Relaxed structures: Ge11Si

In Ge11Si, one Si atom in 4 was replaced by As, In or Sn. All runs used one cell of 48 atoms, in which the atoms and the lattice relaxed.

Ge11Si (C2), relaxed in r2SCAN:
{"group": "C2", "cell": {"a": 5.646, "b": 16.961, "c": 5.651, "beta": 90.05}, "sites": [["Ge", "2a", 0, 0.3336, 0], ["Ge", "2a", 0, 0.6666, 0], ["Ge", "2b", 0, 0.1659, 0.5], ["Ge", "2b", 0, 0.5001, 0.5], ["Ge", "2b", 0, 0.8343, 0.5], ["Ge", "4c", 0.2468, 0.082, 0.7538], ["Ge", "4c", 0.2468, 0.9178, 0.2463], ["Ge", "4c", 0.25, 0.2499, 0.2518], ["Si", "2a", 0, 0.0001, 0]]}

Ge11Si (C2), relaxed in PBEsol:
{"group": "C2", "cell": {"a": 5.642, "b": 16.962, "c": 5.648, "beta": 90.08}, "sites": [["Ge", "2a", 0, 0.3336, 0], ["Ge", "2a", 0, 0.6667, 0], ["Ge", "2b", 0, 0.1658, 0.5], ["Ge", "2b", 0, 0.5001, 0.5], ["Ge", "2b", 0, 0.8344, 0.5], ["Ge", "4c", 0.2467, 0.082, 0.754], ["Ge", "4c", 0.2468, 0.9178, 0.2461], ["Ge", "4c", 0.25, 0.2499, 0.2519], ["Si", "2a", 0, 0.0001, 0]]}

Ge11Si (C2), relaxed in r2SCAN+rVV10:
{"group": "C2", "cell": {"a": 5.627, "b": 16.905, "c": 5.632, "beta": 90.06}, "sites": [["Ge", "2a", 0, 0.3335, 0], ["Ge", "2a", 0, 0.6666, 0], ["Ge", "2b", 0, 0.1659, 0.5], ["Ge", "2b", 0, 0.5001, 0.5], ["Ge", "2b", 0, 0.8343, 0.5], ["Ge", "4c", 0.2469, 0.0821, 0.7537], ["Ge", "4c", 0.2469, 0.9178, 0.2463], ["Ge", "4c", 0.25, 0.2499, 0.2518], ["Si", "2a", 0, 0.0001, 0]]}

Ge11Si (C2), relaxed in HSE06:
{"group": "C2", "cell": {"a": 5.663, "b": 16.987, "c": 5.663, "beta": 90.01}, "sites": [["Ge", "2a", 0, 0.3335, 0], ["Ge", "2a", 0, 0.6665, 0], ["Ge", "2b", 0, 0.1658, 0.5], ["Ge", "2b", 0, 0.5, 0.5], ["Ge", "2b", 0, 0.8342, 0.5], ["Ge", "4c", 0.2467, 0.0821, 0.7538], ["Ge", "4c", 0.2468, 0.9179, 0.2462], ["Ge", "4c", 0.25, 0.75, 0.7482], ["Si", "2a", 0, 0, 0]]}

Ge11Si (C2), relaxed in CAM-B3LYP:
{"group": "C2", "cell": {"a": 5.651, "b": 16.942, "c": 5.649, "beta": 90.03}, "sites": [["Ge", "2a", 0, 0.3336, 0], ["Ge", "2a", 0, 0.6665, 0], ["Ge", "2b", 0, 0.1659, 0.5], ["Ge", "2b", 0, 0.5, 0.5], ["Ge", "2b", 0, 0.8341, 0.5], ["Ge", "4c", 0.247, 0.9178, 0.2466], ["Ge", "4c", 0.247, 0.0822, 0.7534], ["Ge", "4c", 0.25, 0.25, 0.2515], ["Si", "2a", 0, 0, 0]]}

As substituting for Si in Ge11Si (C2), 1 in 4, relaxed in r2SCAN:
48
Lattice="2.8461 -8.5218 5.6824 2.8461 8.5218 5.6824 -11.3444 0 -0.0199" pbc="T T T"
Ge -9.891 -1.447 1.43
Ge -4.279 -1.397 1.392
Ge -7.061 1.402 1.386
Ge -1.447 1.454 1.445
Ge -5.669 -2.829 2.831
Ge -0.016 -2.838 2.849
Ge -8.49 0.014 2.836
Ge -2.843 -0.02 2.846
Ge -5.662 2.821 2.828
Ge 0.024 2.835 2.852
Ge -4.246 -4.256 4.237
Ge -7.082 4.253 4.234
Ge -1.416 4.264 4.244
Ge 1.43 -4.249 4.252
Ge -7.06 -1.398 4.269
Ge -1.393 -1.396 4.286
Ge -4.266 1.405 4.274
Ge 1.406 1.4 4.291
Ge -5.649 5.668 5.648
Ge -5.65 -5.674 5.686
Ge -0.003 -5.674 5.659
Ge -2.826 -2.845 5.672
Ge 2.846 -2.832 5.682
Si -5.66 -0.002 5.664
Si 0.008 -0.002 5.681
Ge -2.826 2.833 5.672
Ge 2.846 2.833 5.682
Ge -0.003 5.668 5.697
Si -2.826 8.518 5.672
As 2.846 8.519 5.682
Ge -1.407 -4.256 7.108
Ge -7.082 -4.249 7.093
Ge -4.259 -1.396 7.059
Ge 1.408 -1.398 7.076
Ge -7.058 1.4 7.054
Ge -1.387 1.405 7.071
Ge -4.236 4.264 7.101
Ge 1.43 4.253 7.111
Ge -5.636 -2.838 8.496
Ge 0.017 -2.829 8.514
Ge -2.81 -0.02 8.499
Ge 2.838 0.014 8.509
Ge -5.676 2.835 8.493
Ge 0.01 2.821 8.517
Ge 4.239 -1.447 9.915
Ge -4.206 1.454 9.9
Ge -1.374 -1.397 9.953
Ge 1.409 1.402 9.959

As substituting for Si in Ge11Si (C2), 1 in 4, relaxed in PBEsol:
48
Lattice="2.8385 -8.5233 5.6771 2.8385 8.5233 5.6771 -11.3356 0 -0.0091" pbc="T T T"
As 0 -0.001 0
Ge -9.886 -1.449 1.436
Ge -4.278 -1.397 1.394
Ge -7.056 1.401 1.39
Ge -1.447 1.452 1.445
Ge -5.668 -2.827 2.836
Ge -0.021 -2.835 2.847
Ge -8.488 0.017 2.842
Ge -2.843 -0.02 2.848
Ge -5.66 2.82 2.831
Ge 0.022 2.835 2.851
Ge -4.248 -4.259 4.237
Ge 1.425 -4.248 4.247
Ge -7.081 4.251 4.238
Ge -1.419 4.264 4.241
Ge -7.06 -1.398 4.273
Ge -1.396 -1.396 4.289
Ge -4.265 1.404 4.276
Ge 1.399 1.398 4.289
Ge -5.65 5.669 5.65
Ge -5.651 -5.673 5.69
Ge -0.008 -5.673 5.655
Ge -2.829 -2.848 5.673
Ge 2.838 -2.83 5.677
Si -5.661 -0.001 5.665
Si 0.002 -0.001 5.68
Ge -2.829 2.836 5.673
Ge 2.838 2.834 5.677
Ge -0.009 5.669 5.695
Si -2.829 8.52 5.673
Ge -1.411 -4.259 7.108
Ge -7.084 -4.248 7.098
Ge -4.263 -1.396 7.056
Ge 1.401 -1.398 7.072
Ge -7.058 1.398 7.056
Ge -1.393 1.404 7.069
Ge -4.24 4.264 7.104
Ge 1.422 4.251 7.107
Ge -5.638 -2.835 8.498
Ge 0.009 -2.827 8.509
Ge -2.816 -0.02 8.497
Ge 2.829 0.017 8.503
Ge -5.681 2.835 8.494
Ge 0.001 2.82 8.514
Ge 4.227 -1.449 9.909
Ge -4.212 1.452 9.9
Ge -1.381 -1.397 9.951
Ge 1.397 1.401 9.955

As substituting for Si in Ge11Si (C2), 1 in 4, relaxed in r2SCAN+rVV10:
48
Lattice="2.8309 -8.4893 5.6589 2.8309 8.4893 5.6589 -11.3011 0 -0.0112" pbc="T T T"
As 0 -0.002 0
Ge -9.855 -1.443 1.431
Ge -4.263 -1.392 1.39
Ge -7.035 1.396 1.385
Ge -1.442 1.448 1.441
Ge -5.65 -2.818 2.825
Ge -0.019 -2.826 2.838
Ge -8.461 0.015 2.831
Ge -2.834 -0.019 2.838
Ge -5.642 2.81 2.821
Ge 0.022 2.825 2.841
Ge -4.233 -4.242 4.224
Ge 1.421 -4.232 4.235
Ge -7.059 4.235 4.224
Ge -1.414 4.247 4.229
Ge -7.037 -1.394 4.258
Ge -1.391 -1.392 4.272
Ge -4.252 1.399 4.261
Ge 1.397 1.394 4.273
Ge -0.007 -5.651 5.638
Si -5.643 -0.002 5.646
Ge -5.632 5.647 5.631
Ge -5.633 -5.651 5.669
Ge -2.82 -2.835 5.653
Ge 2.831 -2.82 5.659
Si 0.004 -0.002 5.66
Ge -2.82 2.824 5.653
Ge 2.831 2.823 5.659
Ge -0.007 5.647 5.676
Si -2.82 8.487 5.653
Ge -4.248 -1.392 7.035
Ge 1.398 -1.394 7.049
Ge -7.036 1.394 7.033
Ge -1.387 1.399 7.046
Ge -7.06 -4.232 7.072
Ge -1.406 -4.242 7.083
Ge -4.225 4.247 7.078
Ge 1.419 4.235 7.083
Ge -5.62 -2.826 8.469
Ge 0.01 -2.818 8.481
Ge -2.806 -0.019 8.469
Ge 2.821 0.015 8.476
Ge -5.661 2.825 8.465
Ge 0.003 2.81 8.485
Ge -1.376 -1.392 9.917
Ge 4.215 -1.443 9.876
Ge -4.197 1.448 9.865
Ge 1.396 1.396 9.921

As substituting for Si in Ge11Si (C2), 1 in 4, relaxed in HSE06:
48
Lattice="2.8431 -8.5182 5.6803 2.8431 8.5182 5.6803 -11.3741 0 0.0009" pbc="T T T"
Ge -9.92 -1.448 1.447
Ge -4.292 -1.399 1.4
Ge -7.08 1.397 1.398
Ge -1.456 1.45 1.45
Ge -5.69 -2.824 2.843
Ge -5.682 2.822 2.841
Ge -0.019 -2.832 2.85
Ge -8.518 0.017 2.852
Ge -2.856 -0.017 2.855
Ge 0.017 2.836 2.853
Ge -4.264 -4.257 4.245
Ge -7.11 4.248 4.25
Ge -1.427 4.259 4.249
Ge 1.425 -4.251 4.253
Ge -7.088 -1.4 4.284
Ge -1.402 -1.396 4.292
Ge -4.286 1.4 4.287
Ge 1.402 1.395 4.288
As 2.843 -8.515 5.68
Ge -5.672 -5.669 5.697
Ge -0.016 -5.669 5.664
Ge -2.844 -2.838 5.681
Ge 2.843 -2.828 5.68
Si -5.688 0 5.679
Si 0 0 5.682
Ge -2.844 2.834 5.681
Ge 2.843 2.834 5.68
Ge -5.676 5.669 5.662
Ge -0.012 5.669 5.7
Si -2.844 8.516 5.681
Ge -7.113 -4.251 7.108
Ge -1.424 -4.257 7.116
Ge -4.286 -1.396 7.07
Ge 1.4 -1.4 7.077
Ge -7.089 1.395 7.073
Ge -1.401 1.4 7.074
Ge 1.422 4.248 7.112
Ge -4.261 4.259 7.112
Ge -5.669 -2.832 8.511
Ge 0.002 -2.824 8.519
Ge -2.832 -0.017 8.506
Ge 2.83 0.017 8.51
Ge -5.704 2.836 8.508
Ge -0.006 2.822 8.521
Ge 4.233 -1.448 9.914
Ge -4.232 1.45 9.912
Ge -1.396 -1.399 9.961
Ge 1.392 1.397 9.964

In substituting for Si in Ge11Si (C2), 1 in 4, relaxed in r2SCAN:
48
Lattice="2.8416 -8.5075 5.6745 2.8416 8.5075 5.6745 -11.3542 0 -0.006" pbc="T T T"
Ge -4.275 -1.382 1.402
Ge -7.08 1.399 1.388
Ge -9.858 -1.48 1.477
Ge -1.493 1.468 1.495
Ge -5.672 -2.82 2.834
Ge -5.687 2.824 2.84
Ge 0.024 -2.854 2.864
Ge -8.471 -0.023 2.854
Ge -2.88 0.019 2.874
Ge -0.011 2.845 2.858
Ge -4.22 -4.223 4.239
Ge -7.103 4.265 4.247
Ge 1.419 -4.289 4.278
Ge -7.052 -1.4 4.304
Ge -1.394 -1.386 4.255
Ge -4.32 1.39 4.309
Ge 1.421 1.4 4.252
Ge -1.442 4.253 4.267
Ge -5.638 -5.663 5.629
Si 0.021 -0.002 5.628
Si -2.836 -8.505 5.672
Ge -0.033 -5.663 5.714
Ge -2.836 -2.793 5.672
Ge 2.842 -2.846 5.675
Si -5.692 -0.002 5.715
Ge -2.836 2.801 5.672
Ge 2.842 2.829 5.675
Ge -5.643 5.661 5.668
Ge -0.028 5.661 5.675
In 2.842 8.505 5.675
Ge 1.381 -1.4 7.039
Ge -1.351 1.39 7.034
Ge -7.09 -4.289 7.065
Ge -1.451 -4.223 7.104
Ge -4.277 -1.386 7.088
Ge -7.092 1.4 7.091
Ge -4.229 4.253 7.076
Ge 1.432 4.265 7.096
Ge -5.695 -2.854 8.479
Ge 0.001 -2.82 8.509
Ge -2.791 0.019 8.469
Ge 2.8 -0.023 8.489
Ge -5.66 2.845 8.485
Ge 0.016 2.824 8.503
Ge -4.178 1.468 9.848
Ge 4.186 -1.48 9.866
Ge -1.396 -1.382 9.941
Ge 1.408 1.399 9.955

In substituting for Si in Ge11Si (C2), 1 in 4, relaxed in PBEsol:
48
Lattice="2.8407 -8.5055 5.672 2.8407 8.5055 5.672 -11.3448 0 -0.0089" pbc="T T T"
Ge -4.272 -1.379 1.4
Ge -7.073 1.399 1.384
Ge -9.85 -1.477 1.471
Ge -1.49 1.465 1.494
Ge -5.668 -2.819 2.831
Ge -8.462 -0.023 2.85
Ge -5.682 2.821 2.837
Ge 0.025 -2.854 2.864
Ge -2.879 0.018 2.874
Ge -0.01 2.844 2.858
Ge -4.214 -4.22 4.234
Ge 1.423 1.401 4.248
Ge -7.096 4.265 4.242
Ge 1.418 -4.29 4.277
Ge -7.044 -1.398 4.302
Ge -1.391 -1.384 4.251
Ge -4.319 1.389 4.309
Ge -1.44 4.253 4.265
Ge -5.631 -5.663 5.622
Si 0.025 -0.002 5.62
Si -2.832 -8.504 5.668
Ge -0.033 -5.663 5.713
Ge -2.832 -2.79 5.668
Ge 2.841 -2.846 5.672
Si -5.688 -0.002 5.715
Ge -2.832 2.797 5.668
Ge 2.841 2.829 5.672
Ge -5.636 5.66 5.661
Ge -0.028 5.66 5.674
In 2.841 8.503 5.672
Ge 1.381 -1.398 7.033
Ge -1.344 1.389 7.026
Ge -7.081 -4.29 7.058
Ge -1.449 -4.22 7.101
Ge -4.272 -1.384 7.084
Ge -7.086 1.401 7.087
Ge -4.223 4.253 7.07
Ge 1.433 4.265 7.093
Ge -5.689 -2.854 8.472
Ge 0.004 -2.819 8.504
Ge -2.784 0.018 8.461
Ge 2.798 -0.023 8.485
Ge -5.653 2.844 8.477
Ge 0.019 2.821 8.498
Ge -4.174 1.465 9.841
Ge 4.187 -1.477 9.864
Ge -1.392 -1.379 9.935
Ge 1.41 1.399 9.951

In substituting for Si in Ge11Si (C2), 1 in 4, relaxed in r2SCAN+rVV10:
48
Lattice="2.8322 -8.4782 5.6551 2.8322 8.4782 5.6551 -11.3155 0 -0.0066" pbc="T T T"
Ge -4.26 -1.377 1.397
Ge -7.056 1.395 1.383
Ge -9.823 -1.475 1.472
Ge -1.488 1.463 1.491
Ge -5.653 -2.811 2.824
Ge -8.441 -0.022 2.844
Ge -5.668 2.815 2.83
Ge -0.01 2.836 2.849
Ge 0.024 -2.845 2.855
Ge -2.871 0.018 2.865
Ge -4.205 -4.208 4.224
Ge -1.39 -1.381 4.238
Ge 1.418 1.396 4.236
Ge -7.079 4.251 4.232
Ge 1.414 -4.275 4.264
Ge -7.028 -1.395 4.289
Ge -4.306 1.386 4.295
Ge -1.437 4.238 4.253
Ge -5.618 -5.644 5.608
Si 0.022 -0.002 5.607
Ge -5.623 5.642 5.647
Si -2.826 -8.476 5.652
Ge -0.033 -5.644 5.695
Ge -2.826 -2.782 5.652
Ge 2.832 -2.837 5.655
Si -5.673 -0.002 5.697
Ge -2.826 2.79 5.652
Ge 2.832 2.82 5.655
Ge -0.028 5.642 5.656
In 2.832 8.474 5.655
Ge -7.065 -4.275 7.039
Ge 1.377 -1.395 7.014
Ge -1.345 1.386 7.009
Ge -1.447 -4.208 7.08
Ge -4.261 -1.381 7.065
Ge -7.069 1.396 7.068
Ge -4.214 4.238 7.051
Ge 1.428 4.251 7.072
Ge -5.675 -2.845 8.449
Ge -2.78 0.018 8.439
Ge 0.002 -2.811 8.479
Ge 2.79 -0.022 8.46
Ge -5.641 2.836 8.455
Ge 0.017 2.815 8.474
Ge 4.172 -1.475 9.832
Ge -4.163 1.463 9.813
Ge -1.391 -1.377 9.907
Ge 1.405 1.395 9.921

In substituting for Si in Ge11Si (C2), 1 in 4, relaxed in HSE06:
48
Lattice="2.8461 -8.5222 5.689 2.8461 8.5222 5.689 -11.3847 0 0.0002" pbc="T T T"
In 0 -0.001 0
Ge -4.287 -1.384 1.408
Ge -7.099 1.399 1.395
Ge -9.886 -1.484 1.488
Ge -1.497 1.47 1.501
Ge -5.688 -2.823 2.846
Ge 0.023 -2.859 2.873
Ge -8.496 -0.02 2.867
Ge -2.889 0.02 2.886
Ge -5.704 2.829 2.851
Ge -0.013 2.852 2.868
Ge 1.421 -4.298 4.29
Ge -4.234 -4.233 4.253
Ge -7.073 -1.403 4.32
Ge -1.401 -1.39 4.269
Ge -4.333 1.392 4.325
Ge 1.422 1.401 4.264
Ge -7.124 4.27 4.262
Ge -1.448 4.261 4.279
Ge -5.657 -5.673 5.649
Si 0.017 0 5.645
Si -2.846 -8.519 5.689
Ge -0.035 -5.673 5.73
Ge -2.846 -2.797 5.689
Ge 2.846 -2.848 5.689
Si -5.709 0 5.734
Ge -2.846 2.81 5.689
Ge 2.846 2.835 5.689
Ge -5.661 5.673 5.686
Ge -0.031 5.673 5.692
Ge -7.113 -4.298 7.089
Ge -1.458 -4.233 7.126
Ge -4.292 -1.39 7.11
Ge 1.38 -1.403 7.058
Ge -7.114 1.401 7.114
Ge -1.359 1.392 7.053
Ge -4.245 4.261 7.099
Ge 1.431 4.27 7.116
Ge -5.715 -2.859 8.505
Ge -0.004 -2.823 8.533
Ge -2.803 0.02 8.492
Ge 2.804 -0.02 8.511
Ge 0.012 2.829 8.527
Ge -5.679 2.852 8.51
Ge 4.194 -1.484 9.89
Ge -4.195 1.47 9.877
Ge -1.405 -1.384 9.97
Ge 1.406 1.399 9.983

Sn substituting for Si in Ge11Si (C2), 1 in 4, relaxed in r2SCAN:
48
Lattice="2.8377 -8.5173 5.6765 2.8377 8.5173 5.6765 -11.3397 0 -0.0055" pbc="T T T"
Ge -4.274 -1.385 1.401
Ge -7.065 1.4 1.389
Ge -9.837 -1.498 1.491
Ge -1.501 1.49 1.508
Ge -5.665 -2.823 2.835
Ge -5.676 2.825 2.838
Ge 0.008 -2.861 2.869
Ge -8.464 -0.006 2.858
Ge -2.873 0.002 2.875
Ge -0.001 2.854 2.866
Ge -4.223 -4.233 4.239
Ge -7.09 4.26 4.246
Ge 1.419 -4.282 4.276
Ge -7.048 -1.401 4.298
Ge -1.393 -1.39 4.268
Ge -4.303 1.395 4.303
Ge 1.413 1.401 4.265
Ge -1.437 4.261 4.266
Ge -5.631 -5.664 5.649
Si 0.016 -0.001 5.644
Si -2.832 -8.515 5.674
Ge -0.034 -5.664 5.698
Ge -2.832 -2.809 5.674
Ge 2.838 -2.842 5.676
Si -5.68 -0.001 5.703
Ge -2.832 2.81 5.674
Ge 2.838 2.833 5.676
Ge -5.633 5.662 5.658
Ge -0.031 5.662 5.689
Sn 2.838 8.515 5.676
Ge 1.384 -1.401 7.05
Ge -1.362 1.395 7.044
Ge -7.083 -4.282 7.072
Ge -1.441 -4.233 7.108
Ge -4.271 -1.39 7.079
Ge -7.077 1.401 7.083
Ge -4.227 4.261 7.081
Ge 1.426 4.26 7.101
Ge -5.672 -2.861 8.478
Ge 0 -2.823 8.512
Ge -2.791 0.002 8.472
Ge 2.799 -0.006 8.489
Ge 0.012 2.825 8.509
Ge -5.664 2.854 8.481
Ge -4.164 1.49 9.84
Ge 4.172 -1.498 9.857
Ge -1.39 -1.385 9.946
Ge 1.401 1.4 9.958

Sn substituting for Si in Ge11Si (C2), 1 in 4, relaxed in PBEsol:
48
Lattice="2.8384 -8.5218 5.6767 2.8384 8.5218 5.6767 -11.3289 0 -0.0124" pbc="T T T"
Si -5.664 0.001 -0.006
Ge -4.27 -1.383 1.398
Ge -7.057 1.401 1.383
Ge -9.825 -1.498 1.484
Ge -1.499 1.492 1.508
Ge -5.658 -2.824 2.831
Ge -5.669 2.824 2.834
Ge 0.009 -2.864 2.869
Ge -8.452 -0.006 2.852
Ge -2.87 0 2.874
Ge 0.002 2.855 2.867
Ge -4.216 -4.233 4.234
Ge -7.081 4.263 4.24
Ge 1.419 -4.284 4.276
Ge -7.038 -1.4 4.294
Ge -1.389 -1.389 4.266
Ge -4.298 1.396 4.301
Ge 1.415 1.402 4.264
Ge -1.434 4.265 4.265
Ge -5.62 -5.668 5.643
Si 0.02 -0.003 5.64
Ge -0.032 -5.668 5.698
Ge -2.826 -2.811 5.67
Ge 2.838 -2.845 5.677
Si -5.672 -0.003 5.701
Ge -2.826 2.809 5.67
Ge 2.838 2.833 5.677
Ge -5.623 5.663 5.65
Ge -0.029 5.663 5.691
Sn 2.838 8.518 5.677
Ge 1.386 -1.4 7.047
Ge -1.354 1.396 7.04
Ge -7.071 -4.284 7.065
Ge -1.437 -4.233 7.107
Ge -4.263 -1.389 7.075
Ge -7.067 1.402 7.077
Ge -4.218 4.265 7.076
Ge 1.429 4.263 7.101
Ge -5.661 -2.864 8.472
Ge 0.006 -2.824 8.51
Ge -2.782 0 8.467
Ge 2.8 -0.006 8.489
Ge 0.017 2.824 8.507
Ge -5.654 2.855 8.474
Ge -4.153 1.492 9.833
Ge 4.173 -1.498 9.857
Ge -1.382 -1.383 9.943
Ge 1.405 1.401 9.958

Sn substituting for Si in Ge11Si (C2), 1 in 4, relaxed in r2SCAN+rVV10:
48
Lattice="2.8283 -8.4884 5.6576 2.8283 8.4884 5.6576 -11.3014 0 -0.0058" pbc="T T T"
Ge -4.259 -1.381 1.397
Ge -7.042 1.396 1.384
Ge -9.803 -1.494 1.486
Ge -1.496 1.485 1.504
Ge -5.646 -2.814 2.826
Ge -8.434 -0.006 2.848
Ge -5.657 2.816 2.829
Ge 0.008 -2.852 2.86
Ge -2.864 0.002 2.866
Ge 0 2.845 2.857
Ge -4.208 -4.218 4.225
Ge 1.41 1.397 4.25
Ge -7.066 4.246 4.232
Ge 1.414 -4.268 4.262
Ge -7.024 -1.397 4.283
Ge -1.389 -1.385 4.253
Ge -4.289 1.39 4.289
Ge -1.433 4.246 4.252
Ge -5.611 -5.644 5.63
Si 0.017 -0.001 5.624
Ge -5.613 5.642 5.638
Si -2.822 -8.486 5.655
Ge -0.034 -5.644 5.679
Ge -2.822 -2.798 5.655
Ge 2.828 -2.833 5.658
Si -5.662 -0.001 5.685
Ge -2.822 2.8 5.655
Ge 2.828 2.824 5.658
Ge -0.031 5.642 5.671
Sn 2.828 8.486 5.658
Ge -7.059 -4.268 7.047
Ge 1.379 -1.397 7.026
Ge -1.356 1.39 7.02
Ge -1.437 -4.218 7.084
Ge -4.256 -1.385 7.056
Ge -7.055 1.397 7.06
Ge -4.212 4.246 7.057
Ge 1.421 4.246 7.077
Ge -5.653 -2.852 8.449
Ge -2.781 0.002 8.443
Ge 0.001 -2.814 8.484
Ge 2.789 -0.006 8.461
Ge -5.645 2.845 8.452
Ge 0.012 2.816 8.481
Ge 4.158 -1.494 9.823
Ge -4.149 1.485 9.806
Ge -1.385 -1.381 9.913
Ge 1.397 1.396 9.925

Sn substituting for Si in Ge11Si (C2), 1 in 4, relaxed in HSE06:
48
Lattice="2.8431 -8.5291 5.6866 2.8431 8.5291 5.6866 -11.3748 0 0.0012" pbc="T T T"
Sn 0 -0.001 0
Ge -4.288 -1.389 1.407
Ge -7.088 1.4 1.396
Ge -9.87 -1.5 1.498
Ge -1.504 1.488 1.509
Ge -5.684 -2.825 2.845
Ge -5.696 2.83 2.848
Ge 0.006 -2.862 2.875
Ge -8.492 -0.004 2.869
Ge -2.884 0.004 2.883
Ge -0.002 2.858 2.872
Ge 1.421 -4.289 4.283
Ge -4.239 -4.241 4.251
Ge -7.072 -1.404 4.31
Ge -1.401 -1.393 4.279
Ge -4.318 1.396 4.315
Ge 1.415 1.401 4.274
Ge -7.115 4.265 4.259
Ge -1.444 4.265 4.275
Si -2.844 -8.526 5.687
Ge -5.652 -5.671 5.665
Ge -0.037 -5.671 5.709
Ge -2.844 -2.811 5.687
Ge 2.843 -2.844 5.687
Si -5.701 0 5.718
Si 0.012 0 5.657
Ge -2.844 2.817 5.687
Ge 2.843 2.838 5.687
Ge -5.654 5.672 5.674
Ge -0.035 5.672 5.701
Ge -7.109 -4.289 7.092
Ge -1.45 -4.241 7.124
Ge -4.288 -1.393 7.096
Ge 1.384 -1.404 7.064
Ge -7.103 1.401 7.101
Ge -1.37 1.396 7.059
Ge -4.245 4.265 7.099
Ge 1.426 4.265 7.115
Ge -5.694 -2.862 8.5
Ge -0.005 -2.825 8.53
Ge -2.805 0.004 8.491
Ge 2.803 -0.004 8.505
Ge 0.007 2.83 8.527
Ge -5.687 2.858 8.502
Ge 4.181 -1.5 9.876
Ge -4.185 1.488 9.865
Ge -1.4 -1.389 9.968
Ge 1.399 1.4 9.979

Sn substituting for Si in Ge11Si (C2), 1 in 4, relaxed in CAM-B3LYP:
48
Lattice="2.8358 -8.5063 5.6723 2.8358 8.5063 5.6723 -11.3495 0 0.0031" pbc="T T T"
Sn 0 -0.001 0
Ge -4.277 -1.389 1.405
Ge -7.074 1.398 1.397
Ge -9.853 -1.492 1.493
Ge -1.497 1.482 1.501
Ge -5.671 -2.819 2.839
Ge -5.683 2.825 2.842
Ge 0.006 -2.854 2.866
Ge -8.477 -0.005 2.863
Ge -2.875 0.006 2.873
Ge -0.004 2.85 2.863
Ge -4.232 -4.232 4.243
Ge 1.417 -4.276 4.27
Ge -7.06 -1.403 4.297
Ge -1.4 -1.392 4.267
Ge -4.304 1.394 4.301
Ge 1.41 1.398 4.263
Ge -7.099 4.253 4.251
Ge -1.44 4.253 4.264
Si 0.009 0 5.647
Si -2.839 -8.503 5.674
Ge -5.643 -5.656 5.654
Ge -0.035 -5.656 5.694
Ge -2.839 -2.805 5.674
Ge 2.836 -2.836 5.672
Si -5.687 0 5.701
Ge -2.839 2.813 5.674
Ge 2.836 2.831 5.672
Ge -5.645 5.658 5.665
Ge -0.033 5.658 5.683
Ge -1.374 1.394 7.047
Ge -7.095 -4.276 7.077
Ge -1.446 -4.232 7.105
Ge -4.278 -1.392 7.08
Ge 1.382 -1.403 7.05
Ge -7.088 1.398 7.085
Ge -4.238 4.253 7.083
Ge 1.421 4.253 7.097
Ge -5.684 -2.854 8.482
Ge -0.007 -2.819 8.509
Ge -2.803 0.006 8.474
Ge 2.799 -0.005 8.485
Ge 0.005 2.825 8.506
Ge -5.674 2.85 8.485
Ge -4.181 1.482 9.847
Ge 4.175 -1.492 9.855
Ge -1.401 -1.389 9.942
Ge 1.396 1.398 9.951
